Relaxed structures: Mg2V2O7

A uniaxial stress strained Mg2V2O7 along [010]. Positive strain is tensile. The atoms and the rest of the lattice relaxed, so that the only stress is the imposed one.

Mg2V2O7 (P21/c), relaxed in HSE06 (our DFT code):
{"group": "P2_1/c", "cell": {"a": 6.612, "b": 8.39, "c": 9.472, "beta": 100.97}, "sites": [["Mg", "4e", 0.1471, 0.6207, 0.9637], ["Mg", "4e", 0.3088, 0.6111, 0.6815], ["O", "4e", 0.0295, 0.5749, 0.7466], ["O", "4e", 0.1503, 0.1226, 0.4976], ["O", "4e", 0.1727, 0.631, 0.4587], ["O", "4e", 0.2495, 0.64, 0.1854], ["O", "4e", 0.3246, 0.1269, 0.1498], ["O", "4e", 0.3877, 0.1301, 0.8764], ["O", "4e", 0.4306, 0.6327, 0.8998], ["V", "4e", 0.1917, 0.5208, 0.3144], ["V", "4e", 0.359, 0.2425, 0.5308]]}

Mg2V2O7 (P21/c), relaxed in PBEsol (our DFT code):
{"group": "P2_1/c", "cell": {"a": 6.61, "b": 8.388, "c": 9.474, "beta": 100.9}, "sites": [["Mg", "4e", 0.147, 0.6212, 0.9636], ["Mg", "4e", 0.3085, 0.6109, 0.6814], ["O", "4e", 0.0296, 0.5768, 0.7469], ["O", "4e", 0.1487, 0.1222, 0.4963], ["O", "4e", 0.1735, 0.6309, 0.4599], ["O", "4e", 0.2516, 0.6407, 0.1846], ["O", "4e", 0.325, 0.1271, 0.1515], ["O", "4e", 0.3907, 0.1307, 0.876], ["O", "4e", 0.4296, 0.6301, 0.8995], ["V", "4e", 0.1937, 0.5199, 0.3144], ["V", "4e", 0.36, 0.242, 0.5302]]}

Mg2V2O7 (P21/c), relaxed in r2SCAN (our DFT code):
{"group": "P2_1/c", "cell": {"a": 6.602, "b": 8.387, "c": 9.457, "beta": 100.71}, "sites": [["Mg", "4e", 0.1469, 0.6215, 0.9638], ["Mg", "4e", 0.3077, 0.6104, 0.6811], ["O", "4e", 0.0289, 0.5779, 0.7472], ["O", "4e", 0.149, 0.1216, 0.4957], ["O", "4e", 0.1719, 0.6309, 0.4599], ["O", "4e", 0.2519, 0.6407, 0.1845], ["O", "4e", 0.3228, 0.1278, 0.1521], ["O", "4e", 0.3917, 0.1297, 0.8767], ["O", "4e", 0.4295, 0.6306, 0.899], ["V", "4e", 0.1931, 0.5201, 0.3143], ["V", "4e", 0.3596, 0.2419, 0.5307]]}

Mg2V2O7 (P21/c), relaxed in N12 (VASP):
{"group": "P2_1/c", "cell": {"a": 6.57, "b": 8.351, "c": 9.422, "beta": 100.82}, "sites": [["Mg", "4e", 0.1467, 0.6212, 0.9638], ["Mg", "4e", 0.308, 0.6106, 0.6814], ["O", "4e", 0.0312, 0.5757, 0.7478], ["O", "4e", 0.149, 0.1209, 0.4982], ["O", "4e", 0.1739, 0.6316, 0.4599], ["O", "4e", 0.2503, 0.6424, 0.1835], ["O", "4e", 0.3258, 0.1253, 0.1502], ["O", "4e", 0.3903, 0.1307, 0.8752], ["O", "4e", 0.4279, 0.6307, 0.8988], ["V", "4e", 0.1931, 0.5208, 0.3137], ["V", "4e", 0.3604, 0.2416, 0.5301]]}

Mg2V2O7 (P21/c), relaxed in LDA (VASP):
{"group": "P2_1/c", "cell": {"a": 6.535, "b": 8.301, "c": 9.361, "beta": 100.59}, "sites": [["Mg", "4e", 0.1465, 0.622, 0.9635], ["Mg", "4e", 0.3069, 0.6106, 0.6811], ["O", "4e", 0.0295, 0.5796, 0.7477], ["O", "4e", 0.1472, 0.1207, 0.4953], ["O", "4e", 0.1734, 0.6311, 0.4612], ["O", "4e", 0.2536, 0.6423, 0.1828], ["O", "4e", 0.3246, 0.1268, 0.1531], ["O", "4e", 0.3949, 0.1311, 0.8752], ["O", "4e", 0.4273, 0.6273, 0.8983], ["V", "4e", 0.1954, 0.5192, 0.3138], ["V", "4e", 0.3614, 0.2407, 0.5297]]}

Mg2V2O7 (P21/c), relaxed in r2SCAN+D3(BJ)-ATM (our DFT code):
{"group": "P2_1/c", "cell": {"a": 6.58, "b": 8.363, "c": 9.425, "beta": 100.6}, "sites": [["Mg", "4e", 0.1468, 0.6218, 0.9637], ["Mg", "4e", 0.3073, 0.6102, 0.6809], ["O", "4e", 0.028, 0.5795, 0.7472], ["O", "4e", 0.1485, 0.1214, 0.4945], ["O", "4e", 0.1709, 0.6308, 0.4601], ["O", "4e", 0.2531, 0.6406, 0.1843], ["O", "4e", 0.3213, 0.1286, 0.1529], ["O", "4e", 0.3933, 0.1294, 0.877], ["O", "4e", 0.4294, 0.6298, 0.8987], ["V", "4e", 0.1935, 0.5198, 0.3143], ["V", "4e", 0.3596, 0.2415, 0.5309]]}

Mg2V2O7 (P21/c), relaxed in r2SCANh (our DFT code):
{"group": "P2_1/c", "cell": {"a": 6.583, "b": 8.365, "c": 9.432, "beta": 100.7}, "sites": [["Mg", "4e", 0.1467, 0.6214, 0.9635], ["Mg", "4e", 0.3075, 0.6106, 0.6808], ["O", "4e", 0.0281, 0.578, 0.7468], ["O", "4e", 0.1494, 0.1218, 0.4955], ["O", "4e", 0.1717, 0.6309, 0.4593], ["O", "4e", 0.2515, 0.6402, 0.1845], ["O", "4e", 0.3224, 0.1279, 0.1515], ["O", "4e", 0.3917, 0.1297, 0.8769], ["O", "4e", 0.4298, 0.6309, 0.8988], ["V", "4e", 0.1932, 0.5201, 0.3143], ["V", "4e", 0.3596, 0.2418, 0.5309]]}

Mg2V2O7 (P21/c), -1% uniaxial strain along [010], relaxed in HSE06 (our DFT code):
{"group": "P2_1/c", "cell": {"a": 6.63, "b": 8.307, "c": 9.504, "beta": 100.94}, "sites": [["Mg", "4e", 0.1467, 0.6211, 0.9635], ["Mg", "4e", 0.3091, 0.6115, 0.6821], ["O", "4e", 0.0296, 0.5761, 0.7468], ["O", "4e", 0.1499, 0.1227, 0.4975], ["O", "4e", 0.1729, 0.6303, 0.4587], ["O", "4e", 0.2496, 0.6397, 0.1855], ["O", "4e", 0.3259, 0.1271, 0.1501], ["O", "4e", 0.388, 0.1312, 0.8765], ["O", "4e", 0.4303, 0.631, 0.8998], ["V", "4e", 0.1913, 0.5199, 0.3143], ["V", "4e", 0.3598, 0.2417, 0.5309]]}

Mg2V2O7 (P21/c), -1% uniaxial strain along [010], relaxed in PBEsol (our DFT code):
{"group": "P2_1/c", "cell": {"a": 6.626, "b": 8.304, "c": 9.506, "beta": 100.88}, "sites": [["Mg", "4e", 0.1463, 0.6216, 0.9631], ["Mg", "4e", 0.3081, 0.6114, 0.6817], ["O", "4e", 0.0291, 0.5785, 0.7469], ["O", "4e", 0.1484, 0.1224, 0.4961], ["O", "4e", 0.1736, 0.63, 0.4597], ["O", "4e", 0.2515, 0.64, 0.1843], ["O", "4e", 0.3262, 0.1273, 0.1515], ["O", "4e", 0.3916, 0.132, 0.8761], ["O", "4e", 0.4289, 0.6282, 0.8991], ["V", "4e", 0.1938, 0.5188, 0.3143], ["V", "4e", 0.3612, 0.2409, 0.5304]]}

Mg2V2O7 (P21/c), -1% uniaxial strain along [010], relaxed in r2SCAN (our DFT code):
{"group": "P2_1/c", "cell": {"a": 6.618, "b": 8.303, "c": 9.489, "beta": 100.68}, "sites": [["Mg", "4e", 0.1464, 0.6219, 0.9633], ["Mg", "4e", 0.3075, 0.6109, 0.6814], ["O", "4e", 0.0283, 0.5797, 0.7471], ["O", "4e", 0.1486, 0.1218, 0.4953], ["O", "4e", 0.172, 0.6302, 0.4597], ["O", "4e", 0.252, 0.64, 0.1843], ["O", "4e", 0.3237, 0.128, 0.1521], ["O", "4e", 0.3926, 0.1309, 0.8769], ["O", "4e", 0.429, 0.6287, 0.8986], ["V", "4e", 0.1931, 0.5189, 0.3141], ["V", "4e", 0.3606, 0.2408, 0.5309]]}

Mg2V2O7 (P21/c), -1% uniaxial strain along [010], relaxed in N12 (VASP):
{"group": "P2_1/c", "cell": {"a": 6.586, "b": 8.267, "c": 9.455, "beta": 100.79}, "sites": [["Mg", "4e", 0.1462, 0.6216, 0.9633], ["Mg", "4e", 0.308, 0.6112, 0.6818], ["O", "4e", 0.0309, 0.5773, 0.7478], ["O", "4e", 0.1485, 0.121, 0.4978], ["O", "4e", 0.174, 0.6309, 0.4596], ["O", "4e", 0.2503, 0.6418, 0.1833], ["O", "4e", 0.3267, 0.1254, 0.1502], ["O", "4e", 0.3909, 0.1319, 0.8753], ["O", "4e", 0.4276, 0.6289, 0.8984], ["V", "4e", 0.193, 0.5197, 0.3135], ["V", "4e", 0.3613, 0.2406, 0.5303]]}

Mg2V2O7 (P21/c), -1% uniaxial strain along [010], relaxed in r2SCAN+D3(BJ)-ATM (our DFT code):
{"group": "P2_1/c", "cell": {"a": 6.595, "b": 8.279, "c": 9.457, "beta": 100.57}, "sites": [["Mg", "4e", 0.1462, 0.6222, 0.9633], ["Mg", "4e", 0.3068, 0.6107, 0.6812], ["O", "4e", 0.0274, 0.5814, 0.7472], ["O", "4e", 0.1481, 0.1216, 0.494], ["O", "4e", 0.171, 0.6299, 0.46], ["O", "4e", 0.253, 0.6398, 0.184], ["O", "4e", 0.3221, 0.1288, 0.1531], ["O", "4e", 0.3943, 0.1305, 0.8774], ["O", "4e", 0.4289, 0.628, 0.8983], ["V", "4e", 0.1937, 0.5186, 0.3142], ["V", "4e", 0.3607, 0.2406, 0.5312]]}

Mg2V2O7 (P21/c), -1% uniaxial strain along [010], relaxed in r2SCANh (our DFT code):
{"group": "P2_1/c", "cell": {"a": 6.599, "b": 8.281, "c": 9.463, "beta": 100.68}, "sites": [["Mg", "4e", 0.1464, 0.6219, 0.9634], ["Mg", "4e", 0.3077, 0.611, 0.6814], ["O", "4e", 0.0281, 0.5794, 0.747], ["O", "4e", 0.1489, 0.1219, 0.4954], ["O", "4e", 0.1717, 0.6301, 0.4594], ["O", "4e", 0.2517, 0.6397, 0.1846], ["O", "4e", 0.3235, 0.1283, 0.1519], ["O", "4e", 0.3921, 0.1306, 0.8771], ["O", "4e", 0.4294, 0.6292, 0.8988], ["V", "4e", 0.1928, 0.5191, 0.3142], ["V", "4e", 0.3603, 0.241, 0.5311]]}

Mg2V2O7 (P21/c), -1% uniaxial strain along [010], relaxed in LDA (CP2K):
{"group": "P2_1/c", "cell": {"a": 6.574, "b": 8.242, "c": 9.443, "beta": 100.94}, "sites": [["Mg", "4e", 0.1463, 0.6223, 0.9637], ["Mg", "4e", 0.3098, 0.6104, 0.6827], ["O", "4e", 0.0288, 0.5811, 0.747], ["O", "4e", 0.1464, 0.1219, 0.4934], ["O", "4e", 0.1734, 0.6293, 0.461], ["O", "4e", 0.254, 0.6395, 0.1851], ["O", "4e", 0.325, 0.1301, 0.1535], ["O", "4e", 0.3937, 0.1311, 0.8775], ["O", "4e", 0.4292, 0.6261, 0.8998], ["V", "4e", 0.194, 0.5181, 0.3149], ["V", "4e", 0.3607, 0.2402, 0.53]]}

Mg2V2O7 (P21/c), -2% uniaxial strain along [010], relaxed in HSE06 (our DFT code):
{"group": "P2_1/c", "cell": {"a": 6.646, "b": 8.223, "c": 9.539, "beta": 100.92}, "sites": [["Mg", "4e", 0.1461, 0.6215, 0.9631], ["Mg", "4e", 0.309, 0.612, 0.6825], ["O", "4e", 0.0292, 0.5777, 0.7468], ["O", "4e", 0.1496, 0.1228, 0.4973], ["O", "4e", 0.173, 0.6295, 0.4584], ["O", "4e", 0.2496, 0.639, 0.1854], ["O", "4e", 0.3271, 0.1273, 0.1501], ["O", "4e", 0.3889, 0.1325, 0.8766], ["O", "4e", 0.4298, 0.6291, 0.8995], ["V", "4e", 0.1914, 0.5187, 0.3141], ["V", "4e", 0.3609, 0.2407, 0.5311]]}

Mg2V2O7 (P21/c), -2% uniaxial strain along [010], relaxed in PBEsol (our DFT code):
{"group": "P2_1/c", "cell": {"a": 6.641, "b": 8.22, "c": 9.538, "beta": 100.86}, "sites": [["Mg", "4e", 0.1458, 0.622, 0.9627], ["Mg", "4e", 0.3082, 0.6118, 0.682], ["O", "4e", 0.0287, 0.5803, 0.7468], ["O", "4e", 0.1479, 0.1227, 0.4957], ["O", "4e", 0.1741, 0.6291, 0.4596], ["O", "4e", 0.2515, 0.6391, 0.1841], ["O", "4e", 0.3276, 0.1277, 0.1517], ["O", "4e", 0.3926, 0.1333, 0.8763], ["O", "4e", 0.4284, 0.626, 0.8988], ["V", "4e", 0.1938, 0.5175, 0.3141], ["V", "4e", 0.3624, 0.2398, 0.5305]]}

Mg2V2O7 (P21/c), -2% uniaxial strain along [010], relaxed in r2SCAN (our DFT code):
{"group": "P2_1/c", "cell": {"a": 6.633, "b": 8.22, "c": 9.522, "beta": 100.65}, "sites": [["Mg", "4e", 0.1457, 0.6223, 0.9629], ["Mg", "4e", 0.3074, 0.6114, 0.6817], ["O", "4e", 0.0279, 0.5815, 0.7471], ["O", "4e", 0.1481, 0.1221, 0.4949], ["O", "4e", 0.1723, 0.6292, 0.4595], ["O", "4e", 0.252, 0.6391, 0.1841], ["O", "4e", 0.3249, 0.1284, 0.1522], ["O", "4e", 0.3936, 0.1321, 0.8771], ["O", "4e", 0.4284, 0.6267, 0.8983], ["V", "4e", 0.1932, 0.5177, 0.314], ["V", "4e", 0.3618, 0.2398, 0.5311]]}

Mg2V2O7 (P21/c), -2% uniaxial strain along [010], relaxed in N12 (VASP):
{"group": "P2_1/c", "cell": {"a": 6.603, "b": 8.184, "c": 9.489, "beta": 100.76}, "sites": [["Mg", "4e", 0.1456, 0.6221, 0.9629], ["Mg", "4e", 0.308, 0.6117, 0.6823], ["O", "4e", 0.0306, 0.5789, 0.7479], ["O", "4e", 0.1481, 0.1212, 0.4976], ["O", "4e", 0.1741, 0.63, 0.4594], ["O", "4e", 0.2503, 0.641, 0.1831], ["O", "4e", 0.3281, 0.1256, 0.1502], ["O", "4e", 0.3916, 0.1333, 0.8754], ["O", "4e", 0.427, 0.627, 0.8981], ["V", "4e", 0.1929, 0.5185, 0.3133], ["V", "4e", 0.3624, 0.2396, 0.5304]]}

Mg2V2O7 (P21/c), -2% uniaxial strain along [010], relaxed in r2SCAN+D3(BJ)-ATM (our DFT code):
{"group": "P2_1/c", "cell": {"a": 6.612, "b": 8.196, "c": 9.486, "beta": 100.54}, "sites": [["Mg", "4e", 0.1455, 0.6227, 0.9629], ["Mg", "4e", 0.3066, 0.611, 0.6816], ["O", "4e", 0.027, 0.5831, 0.7472], ["O", "4e", 0.1477, 0.1219, 0.4937], ["O", "4e", 0.171, 0.6289, 0.4599], ["O", "4e", 0.2529, 0.6391, 0.1839], ["O", "4e", 0.3234, 0.1294, 0.1534], ["O", "4e", 0.3952, 0.1316, 0.8776], ["O", "4e", 0.4282, 0.6261, 0.898], ["V", "4e", 0.1937, 0.5174, 0.3141], ["V", "4e", 0.3619, 0.2395, 0.5313]]}

Mg2V2O7 (P21/c), -2% uniaxial strain along [010], relaxed in r2SCANh (our DFT code):
{"group": "P2_1/c", "cell": {"a": 6.616, "b": 8.197, "c": 9.494, "beta": 100.66}, "sites": [["Mg", "4e", 0.1457, 0.6223, 0.963], ["Mg", "4e", 0.3075, 0.6114, 0.6818], ["O", "4e", 0.0277, 0.5811, 0.747], ["O", "4e", 0.1486, 0.1222, 0.4951], ["O", "4e", 0.1718, 0.6291, 0.4593], ["O", "4e", 0.2517, 0.639, 0.1845], ["O", "4e", 0.3248, 0.1287, 0.1521], ["O", "4e", 0.393, 0.1318, 0.8773], ["O", "4e", 0.4288, 0.6273, 0.8985], ["V", "4e", 0.1928, 0.5179, 0.3141], ["V", "4e", 0.3615, 0.2399, 0.5313]]}

Mg2V2O7 (P21/c), -2% uniaxial strain along [010], relaxed in LDA (CP2K):
{"group": "P2_1/c", "cell": {"a": 6.591, "b": 8.159, "c": 9.472, "beta": 100.89}, "sites": [["Mg", "4e", 0.145, 0.6234, 0.9629], ["Mg", "4e", 0.3097, 0.6106, 0.683], ["O", "4e", 0.0282, 0.5832, 0.7468], ["O", "4e", 0.1463, 0.122, 0.4931], ["O", "4e", 0.1738, 0.6279, 0.4609], ["O", "4e", 0.2536, 0.6386, 0.1848], ["O", "4e", 0.3266, 0.1308, 0.1536], ["O", "4e", 0.3948, 0.1325, 0.8775], ["O", "4e", 0.4281, 0.6239, 0.8994], ["V", "4e", 0.1942, 0.5165, 0.3146], ["V", "4e", 0.3622, 0.2388, 0.5301]]}

Mg2V2O7 (P21/c), -3% uniaxial strain along [010], relaxed in HSE06 (our DFT code):
{"group": "P2_1/c", "cell": {"a": 6.662, "b": 8.139, "c": 9.575, "beta": 100.9}, "sites": [["Mg", "4e", 0.1453, 0.622, 0.9626], ["Mg", "4e", 0.309, 0.6125, 0.683], ["O", "4e", 0.0288, 0.5794, 0.7468], ["O", "4e", 0.1492, 0.1231, 0.497], ["O", "4e", 0.1732, 0.6286, 0.4581], ["O", "4e", 0.2497, 0.6382, 0.1853], ["O", "4e", 0.3285, 0.1276, 0.1501], ["O", "4e", 0.3897, 0.1339, 0.8768], ["O", "4e", 0.4292, 0.627, 0.8991], ["V", "4e", 0.1915, 0.5174, 0.314], ["V", "4e", 0.3621, 0.2396, 0.5312]]}

Mg2V2O7 (P21/c), -3% uniaxial strain along [010], relaxed in PBEsol (our DFT code):
{"group": "P2_1/c", "cell": {"a": 6.658, "b": 8.137, "c": 9.574, "beta": 100.85}, "sites": [["Mg", "4e", 0.145, 0.6224, 0.9621], ["Mg", "4e", 0.308, 0.6122, 0.6825], ["O", "4e", 0.0284, 0.5821, 0.7467], ["O", "4e", 0.1475, 0.1231, 0.4955], ["O", "4e", 0.1745, 0.628, 0.4594], ["O", "4e", 0.2514, 0.638, 0.184], ["O", "4e", 0.3294, 0.1281, 0.1516], ["O", "4e", 0.3934, 0.1349, 0.8764], ["O", "4e", 0.4276, 0.6237, 0.8984], ["V", "4e", 0.1939, 0.516, 0.314], ["V", "4e", 0.3637, 0.2385, 0.5307]]}

Mg2V2O7 (P21/c), -3% uniaxial strain along [010], relaxed in r2SCAN (our DFT code):
{"group": "P2_1/c", "cell": {"a": 6.649, "b": 8.136, "c": 9.556, "beta": 100.63}, "sites": [["Mg", "4e", 0.145, 0.6228, 0.9624], ["Mg", "4e", 0.3072, 0.6118, 0.6821], ["O", "4e", 0.0275, 0.5834, 0.7471], ["O", "4e", 0.1477, 0.1224, 0.4946], ["O", "4e", 0.1726, 0.6282, 0.4593], ["O", "4e", 0.252, 0.6381, 0.1839], ["O", "4e", 0.3263, 0.1289, 0.1523], ["O", "4e", 0.3946, 0.1335, 0.8772], ["O", "4e", 0.4277, 0.6246, 0.8979], ["V", "4e", 0.1933, 0.5163, 0.3139], ["V", "4e", 0.363, 0.2386, 0.5313]]}

Mg2V2O7 (P21/c), -3% uniaxial strain along [010], relaxed in N12 (VASP):
{"group": "P2_1/c", "cell": {"a": 6.619, "b": 8.1, "c": 9.522, "beta": 100.72}, "sites": [["Mg", "4e", 0.1446, 0.6226, 0.9624], ["Mg", "4e", 0.3078, 0.612, 0.6827], ["O", "4e", 0.03, 0.5806, 0.7478], ["O", "4e", 0.1478, 0.1215, 0.4972], ["O", "4e", 0.1743, 0.629, 0.4592], ["O", "4e", 0.2503, 0.6401, 0.183], ["O", "4e", 0.3295, 0.1261, 0.1503], ["O", "4e", 0.3927, 0.1346, 0.8757], ["O", "4e", 0.4261, 0.6248, 0.8978], ["V", "4e", 0.1932, 0.5171, 0.3132], ["V", "4e", 0.3639, 0.2383, 0.5306]]}

Mg2V2O7 (P21/c), -3% uniaxial strain along [010], relaxed in LDA (VASP):
{"group": "P2_1/c", "cell": {"a": 6.581, "b": 8.053, "c": 9.455, "beta": 100.5}, "sites": [["Mg", "4e", 0.1444, 0.6234, 0.9619], ["Mg", "4e", 0.3062, 0.6117, 0.6817], ["O", "4e", 0.0282, 0.5855, 0.7473], ["O", "4e", 0.1458, 0.122, 0.4941], ["O", "4e", 0.1752, 0.6277, 0.461], ["O", "4e", 0.2532, 0.639, 0.1819], ["O", "4e", 0.3294, 0.1285, 0.1532], ["O", "4e", 0.3983, 0.1354, 0.8755], ["O", "4e", 0.4248, 0.6202, 0.8969], ["V", "4e", 0.1959, 0.5148, 0.3134], ["V", "4e", 0.3657, 0.2367, 0.5301]]}

Mg2V2O7 (P21/c), -3% uniaxial strain along [010], relaxed in r2SCAN+D3(BJ)-ATM (our DFT code):
{"group": "P2_1/c", "cell": {"a": 6.628, "b": 8.112, "c": 9.52, "beta": 100.51}, "sites": [["Mg", "4e", 0.1448, 0.6231, 0.9624], ["Mg", "4e", 0.3064, 0.6114, 0.6819], ["O", "4e", 0.0265, 0.5851, 0.7471], ["O", "4e", 0.1473, 0.1224, 0.4933], ["O", "4e", 0.1715, 0.6277, 0.4597], ["O", "4e", 0.2529, 0.638, 0.1836], ["O", "4e", 0.3248, 0.1299, 0.1534], ["O", "4e", 0.3963, 0.133, 0.8777], ["O", "4e", 0.4274, 0.624, 0.8975], ["V", "4e", 0.1938, 0.5159, 0.3139], ["V", "4e", 0.3632, 0.2383, 0.5315]]}

Mg2V2O7 (P21/c), -3% uniaxial strain along [010], relaxed in r2SCANh (our DFT code):
{"group": "P2_1/c", "cell": {"a": 6.632, "b": 8.113, "c": 9.528, "beta": 100.63}, "sites": [["Mg", "4e", 0.1449, 0.6228, 0.9625], ["Mg", "4e", 0.3074, 0.6118, 0.6821], ["O", "4e", 0.0272, 0.583, 0.747], ["O", "4e", 0.1481, 0.1225, 0.4947], ["O", "4e", 0.1722, 0.628, 0.4591], ["O", "4e", 0.2516, 0.638, 0.1842], ["O", "4e", 0.3262, 0.1291, 0.1521], ["O", "4e", 0.394, 0.1332, 0.8774], ["O", "4e", 0.428, 0.6252, 0.8981], ["V", "4e", 0.193, 0.5165, 0.3139], ["V", "4e", 0.3628, 0.2387, 0.5314]]}

Mg2V2O7 (P21/c), -3% uniaxial strain along [010], other dimensions held, relaxed in HSE06 (our DFT code):
{"group": "P2_1/c", "cell": {"a": 6.614, "b": 8.139, "c": 9.472, "beta": 100.97}, "sites": [["Mg", "4e", 0.1457, 0.6222, 0.9628], ["Mg", "4e", 0.3082, 0.6116, 0.6821], ["O", "4e", 0.0277, 0.5815, 0.7466], ["O", "4e", 0.1481, 0.1228, 0.4949], ["O", "4e", 0.1721, 0.6288, 0.4593], ["O", "4e", 0.2514, 0.6384, 0.1849], ["O", "4e", 0.3261, 0.1292, 0.1523], ["O", "4e", 0.3925, 0.1325, 0.8773], ["O", "4e", 0.429, 0.6262, 0.8988], ["V", "4e", 0.1924, 0.5176, 0.3142], ["V", "4e", 0.3617, 0.2395, 0.5314]]}

Mg2V2O7 (P21/c), -3% uniaxial strain along [010], other dimensions held, relaxed in PBEsol (our DFT code):
{"group": "P2_1/c", "cell": {"a": 6.61, "b": 8.137, "c": 9.474, "beta": 100.9}, "sites": [["Mg", "4e", 0.1453, 0.6228, 0.9624], ["Mg", "4e", 0.3069, 0.6111, 0.6817], ["O", "4e", 0.0268, 0.5847, 0.7467], ["O", "4e", 0.1464, 0.1227, 0.4927], ["O", "4e", 0.1723, 0.6281, 0.4604], ["O", "4e", 0.2535, 0.6383, 0.1838], ["O", "4e", 0.3255, 0.1301, 0.154], ["O", "4e", 0.3966, 0.1328, 0.8774], ["O", "4e", 0.4277, 0.6233, 0.898], ["V", "4e", 0.1947, 0.5163, 0.3143], ["V", "4e", 0.3629, 0.2387, 0.5309]]}

Mg2V2O7 (P21/c), -3% uniaxial strain along [010], other dimensions held, relaxed in r2SCAN (our DFT code):
{"group": "P2_1/c", "cell": {"a": 6.602, "b": 8.136, "c": 9.458, "beta": 100.71}, "sites": [["Mg", "4e", 0.1453, 0.623, 0.9627], ["Mg", "4e", 0.3062, 0.6108, 0.6814], ["O", "4e", 0.0262, 0.5855, 0.747], ["O", "4e", 0.1467, 0.1222, 0.4923], ["O", "4e", 0.1708, 0.6284, 0.4603], ["O", "4e", 0.2539, 0.6384, 0.1836], ["O", "4e", 0.3233, 0.1305, 0.1544], ["O", "4e", 0.3973, 0.1318, 0.8781], ["O", "4e", 0.4277, 0.6241, 0.8976], ["V", "4e", 0.1941, 0.5165, 0.3141], ["V", "4e", 0.3624, 0.2386, 0.5315]]}

Mg2V2O7 (P21/c), -3% uniaxial strain along [010], other dimensions held, relaxed in N12 (VASP):
{"group": "P2_1/c", "cell": {"a": 6.57, "b": 8.1, "c": 9.422, "beta": 100.8}, "sites": [["Mg", "4e", 0.1451, 0.6227, 0.9626], ["Mg", "4e", 0.3068, 0.6112, 0.6818], ["O", "4e", 0.0289, 0.5827, 0.7477], ["O", "4e", 0.1466, 0.1214, 0.4951], ["O", "4e", 0.1729, 0.6294, 0.4602], ["O", "4e", 0.2522, 0.6403, 0.1826], ["O", "4e", 0.3271, 0.1277, 0.1525], ["O", "4e", 0.3955, 0.1332, 0.8764], ["O", "4e", 0.4261, 0.6239, 0.8973], ["V", "4e", 0.1941, 0.5173, 0.3134], ["V", "4e", 0.3634, 0.2382, 0.5308]]}

Mg2V2O7 (P21/c), -3% uniaxial strain along [010], other dimensions held, relaxed in r2SCAN+D3(BJ)-ATM (our DFT code):
{"group": "P2_1/c", "cell": {"a": 6.58, "b": 8.112, "c": 9.425, "beta": 100.59}, "sites": [["Mg", "4e", 0.1452, 0.6233, 0.9627], ["Mg", "4e", 0.3056, 0.6105, 0.6812], ["O", "4e", 0.0253, 0.5873, 0.7471], ["O", "4e", 0.1462, 0.1221, 0.4909], ["O", "4e", 0.1698, 0.628, 0.4606], ["O", "4e", 0.2551, 0.6382, 0.1834], ["O", "4e", 0.3216, 0.1315, 0.1555], ["O", "4e", 0.3989, 0.1314, 0.8786], ["O", "4e", 0.4276, 0.6233, 0.8973], ["V", "4e", 0.1945, 0.5161, 0.3142], ["V", "4e", 0.3623, 0.2384, 0.5317]]}

Mg2V2O7 (P21/c), -3% uniaxial strain along [010], other dimensions held, relaxed in r2SCANh (our DFT code):
{"group": "P2_1/c", "cell": {"a": 6.584, "b": 8.113, "c": 9.433, "beta": 100.73}, "sites": [["Mg", "4e", 0.1453, 0.6229, 0.9627], ["Mg", "4e", 0.3064, 0.6109, 0.6814], ["O", "4e", 0.0261, 0.585, 0.7469], ["O", "4e", 0.147, 0.1223, 0.4925], ["O", "4e", 0.1706, 0.6283, 0.46], ["O", "4e", 0.2536, 0.6382, 0.184], ["O", "4e", 0.3235, 0.1306, 0.1541], ["O", "4e", 0.3967, 0.1318, 0.8782], ["O", "4e", 0.428, 0.6245, 0.8977], ["V", "4e", 0.1938, 0.5167, 0.3142], ["V", "4e", 0.3621, 0.2387, 0.5316]]}

Mg2V2O7 (P21/c), -3% uniaxial strain along [010], other dimensions held, relaxed in LDA (CP2K):
{"group": "P2_1/c", "cell": {"a": 6.558, "b": 8.076, "c": 9.417, "beta": 100.99}, "sites": [["Mg", "4e", 0.1448, 0.6243, 0.9628], ["Mg", "4e", 0.3067, 0.6096, 0.6821], ["O", "4e", 0.0256, 0.5881, 0.7468], ["O", "4e", 0.1447, 0.1221, 0.4898], ["O", "4e", 0.1717, 0.6268, 0.4614], ["O", "4e", 0.2559, 0.6377, 0.1843], ["O", "4e", 0.3243, 0.1333, 0.1558], ["O", "4e", 0.3994, 0.1322, 0.879], ["O", "4e", 0.4273, 0.621, 0.8983], ["V", "4e", 0.1956, 0.5152, 0.3147], ["V", "4e", 0.3628, 0.2375, 0.5306]]}
